Tetragonal AuCu2In2 from first principles

The starting structure is that of In (I4/mmm), with 2/5 of the In replaced by Cu and 1/5 of the In replaced by Au in one ordered arrangement.

Structure relaxed by r2SCAN in our DFT code. Relaxed separately: the hybrid HSE06 (our DFT code), PBEsol (our DFT code) and the machine-learned potential PET-OMat-S.

Computing times, on virtual CPUs of a shared AMD EPYC server
Method | k-points | One run
r2SCAN (our DFT code) | 11×11×11 | 82 s on 1 CPU
r2SCAN (VASP) | 11×11×11 | not given
PBEsol (our DFT code) | 11×11×11 | 53 s on 1 CPU
rMS-RPBEl (VASP) | 11×11×11 | not given
r2SCAN (our DFT code, second run) | 11×11×11 | 2.6 min on 1 CPU
HSE06 (our DFT code) | 9×9×9 | 47 s on 8 CPUs
PET-OMat-S | n/a | under 1 s on 1 CPU
One run is the wall time to compute the 5-atom cell from scratch, at fixed geometry with those k-points, plus any analysis of its bands, orbitals and charges, which differs between methods.

A machine-learned potential finds that this structure, once disturbed, distorts and gains at least 39 meV per atom. HSE06 tends to make a metal's bands too wide and its moments too large, so a GGA is often nearer to measurement. The density of states is a broadened average over interpolated bands, and can be 20% or more from the value at the Fermi level itself.

The crystal is tetragonal (I4mm). Its primitive cell in extended XYZ format, in Å:
5
Lattice="2.2391 2.2391 0 -2.2391 2.2391 0 2.2391 0 8.853" pbc="T T T"
Cu 2.239 2.239 0.191
Cu 0 2.239 1.351
In 2.239 2.239 3.031
In 0 2.239 5.584
Au 2.239 2.239 7.549

Method | Formation energy (eV/atom) | Volume per atom (Å³) | Density of states at E_F (states/eV per atom)
r2SCAN | 0.017 | 17.75 | 0.34
HSE06 | −0.024 | 18.02 | 0.28
PBEsol | 0.020 | 17.36 | 0.36
PET-OMat-S | 0.007 | 18.36 | n/a

It has no band gap in r2SCAN. It has none in HSE06 either.

At 0 K, PET-OMat-S finds it unstable against strain.